Relaxed structures: Y6Cu2ZnAg3

In Y6Cu2ZnAg3, every Y atom was replaced by Sc, La, Gd or Lu. Each began in the structure of Y6Cu2ZnAg3, and the atoms and the lattice relaxed within its symmetry.

Y6Cu2ZnAg3 (I4mm), relaxed in PBEsol:
{"group": "I4mm", "cell": {"a": 4.968, "c": 21.23}, "sites": [["Ag", "2a", 0, 0, 0.0844], ["Ag", "2a", 0, 0, 0.4146], ["Ag", "2a", 0, 0, 0.5852], ["Cu", "2a", 0, 0, 0.2496], ["Cu", "2a", 0, 0, 0.7522], ["Y", "4b", 0, 0.5, 0.1723], ["Y", "4b", 0, 0.5, 0.3292], ["Y", "4b", 0, 0.5, 0.4985], ["Zn", "2a", 0, 0, 0.914]]}

Y6Cu2ZnAg3 (I4mm), relaxed in HSE06:
{"group": "I4mm", "cell": {"a": 5.058, "c": 21.663}, "sites": [["Ag", "2a", 0, 0, 0.084], ["Ag", "2a", 0, 0, 0.4151], ["Ag", "2a", 0, 0, 0.5849], ["Cu", "2a", 0, 0, 0.2496], ["Cu", "2a", 0, 0, 0.7523], ["Y", "4b", 0, 0.5, 0.1718], ["Y", "4b", 0, 0.5, 0.3295], ["Y", "4b", 0, 0.5, 0.4986], ["Zn", "2a", 0, 0, 0.9142]]}

Sc6Cu2ZnAg3 (I4mm), relaxed in r2SCAN:
{"group": "I4mm", "cell": {"a": 4.684, "c": 20.457}, "sites": [["Ag", "2a", 0, 0, 0.0852], ["Ag", "2a", 0, 0, 0.4136], ["Ag", "2a", 0, 0, 0.5855], ["Cu", "2a", 0, 0, 0.2504], ["Cu", "2a", 0, 0, 0.7522], ["Sc", "4b", 0, 0.5, 0.1739], ["Sc", "4b", 0, 0.5, 0.3277], ["Sc", "4b", 0, 0.5, 0.4983], ["Zn", "2a", 0, 0, 0.9133]]}

Sc6Cu2ZnAg3 (I4mm), relaxed in HSE06:
{"group": "I4mm", "cell": {"a": 4.716, "c": 20.586}, "sites": [["Ag", "2a", 0, 0, 0.0848], ["Ag", "2a", 0, 0, 0.4143], ["Ag", "2a", 0, 0, 0.5851], ["Cu", "2a", 0, 0, 0.2503], ["Cu", "2a", 0, 0, 0.752], ["Sc", "4b", 0, 0.5, 0.1733], ["Sc", "4b", 0, 0.5, 0.3279], ["Sc", "4b", 0, 0.5, 0.4987], ["Zn", "2a", 0, 0, 0.9136]]}

La6Cu2ZnAg3 (I4mm), relaxed in r2SCAN:
{"group": "I4mm", "cell": {"a": 5.285, "c": 22.656}, "sites": [["Ag", "2a", 0, 0, 0.0851], ["Ag", "2a", 0, 0, 0.4137], ["Ag", "2a", 0, 0, 0.5859], ["Cu", "2a", 0, 0, 0.2499], ["Cu", "2a", 0, 0, 0.7517], ["La", "4b", 0, 0.5, 0.1735], ["La", "4b", 0, 0.5, 0.3278], ["La", "4b", 0, 0.5, 0.4987], ["Zn", "2a", 0, 0, 0.9138]]}

La6Cu2ZnAg3 (I4mm), relaxed in HSE06:
{"group": "I4mm", "cell": {"a": 5.341, "c": 22.746}, "sites": [["Ag", "2a", 0, 0, 0.0844], ["Ag", "2a", 0, 0, 0.4146], ["Ag", "2a", 0, 0, 0.5854], ["Cu", "2a", 0, 0, 0.2497], ["Cu", "2a", 0, 0, 0.7519], ["La", "4b", 0, 0.5, 0.1723], ["La", "4b", 0, 0.5, 0.3288], ["La", "4b", 0, 0.5, 0.4988], ["Zn", "2a", 0, 0, 0.9141]]}

Gd6Cu2ZnAg3 (I4mm), spin-polarized, relaxed in r2SCAN:
{"group": "I4mm", "cell": {"a": 5.054, "c": 21.684}, "sites": [["Ag", "2a", 0, 0, 0.0858], ["Ag", "2a", 0, 0, 0.4125], ["Ag", "2a", 0, 0, 0.5863], ["Cu", "2a", 0, 0, 0.2501], ["Cu", "2a", 0, 0, 0.7518], ["Gd", "4b", 0, 0.5, 0.1731], ["Gd", "4b", 0, 0.5, 0.3285], ["Gd", "4b", 0, 0.5, 0.4982], ["Zn", "2a", 0, 0, 0.9139]]}

Gd6Cu2ZnAg3 (I4mm), spin-polarized, relaxed in HSE06:
{"group": "I4mm", "cell": {"a": 5.112, "c": 21.93}, "sites": [["Ag", "2a", 0, 0, 0.0854], ["Ag", "2a", 0, 0, 0.4129], ["Ag", "2a", 0, 0, 0.5862], ["Cu", "2a", 0, 0, 0.2501], ["Cu", "2a", 0, 0, 0.7516], ["Gd", "4b", 0, 0.5, 0.1719], ["Gd", "4b", 0, 0.5, 0.3292], ["Gd", "4b", 0, 0.5, 0.4985], ["Zn", "2a", 0, 0, 0.9145]]}

Lu6Cu2ZnAg3 (I4mm), relaxed in r2SCAN:
{"group": "I4mm", "cell": {"a": 4.867, "c": 21.15}, "sites": [["Ag", "2a", 0, 0, 0.0846], ["Ag", "2a", 0, 0, 0.4143], ["Ag", "2a", 0, 0, 0.5852], ["Cu", "2a", 0, 0, 0.2501], ["Cu", "2a", 0, 0, 0.7517], ["Lu", "4b", 0, 0.5, 0.173], ["Lu", "4b", 0, 0.5, 0.3284], ["Lu", "4b", 0, 0.5, 0.4986], ["Zn", "2a", 0, 0, 0.914]]}

Lu6Cu2ZnAg3 (I4mm), relaxed in HSE06:
{"group": "I4mm", "cell": {"a": 4.938, "c": 21.384}, "sites": [["Ag", "2a", 0, 0, 0.0843], ["Ag", "2a", 0, 0, 0.4148], ["Ag", "2a", 0, 0, 0.585], ["Cu", "2a", 0, 0, 0.25], ["Cu", "2a", 0, 0, 0.7517], ["Lu", "4b", 0, 0.5, 0.1722], ["Lu", "4b", 0, 0.5, 0.3288], ["Lu", "4b", 0, 0.5, 0.499], ["Zn", "2a", 0, 0, 0.9142]]}

La6Cu2ZnAg3 (I4mm), held on the lattice of Y6Cu2ZnAg3, relaxed in PBEsol:
{"group": "I4mm", "cell": {"a": 4.968, "c": 21.231}, "sites": [["Ag", "2a", 0, 0, 0.0866], ["Ag", "2a", 0, 0, 0.4119], ["Ag", "2a", 0, 0, 0.5871], ["Cu", "2a", 0, 0, 0.2504], ["Cu", "2a", 0, 0, 0.7519], ["La", "4b", 0, 0.5, 0.1753], ["La", "4b", 0, 0.5, 0.3261], ["La", "4b", 0, 0.5, 0.4984], ["Zn", "2a", 0, 0, 0.9123]]}

La6Cu2ZnAg3 (I4mm), held on the lattice of Y6Cu2ZnAg3, relaxed in r2SCAN:
{"group": "I4mm", "cell": {"a": 5.023, "c": 21.505}, "sites": [["Ag", "2a", 0, 0, 0.0864], ["Ag", "2a", 0, 0, 0.4121], ["Ag", "2a", 0, 0, 0.5868], ["Cu", "2a", 0, 0, 0.2506], ["Cu", "2a", 0, 0, 0.752], ["La", "4b", 0, 0.5, 0.1751], ["La", "4b", 0, 0.5, 0.3265], ["La", "4b", 0, 0.5, 0.4982], ["Zn", "2a", 0, 0, 0.9124]]}

La6Cu2ZnAg3 (I4mm), held on the lattice of Y6Cu2ZnAg3, relaxed in HSE06:
{"group": "I4mm", "cell": {"a": 5.06, "c": 21.652}, "sites": [["Ag", "2a", 0, 0, 0.0857], ["Ag", "2a", 0, 0, 0.4127], ["Ag", "2a", 0, 0, 0.5865], ["Cu", "2a", 0, 0, 0.2505], ["Cu", "2a", 0, 0, 0.752], ["La", "4b", 0, 0.5, 0.174], ["La", "4b", 0, 0.5, 0.3273], ["La", "4b", 0, 0.5, 0.4986], ["Zn", "2a", 0, 0, 0.9128]]}
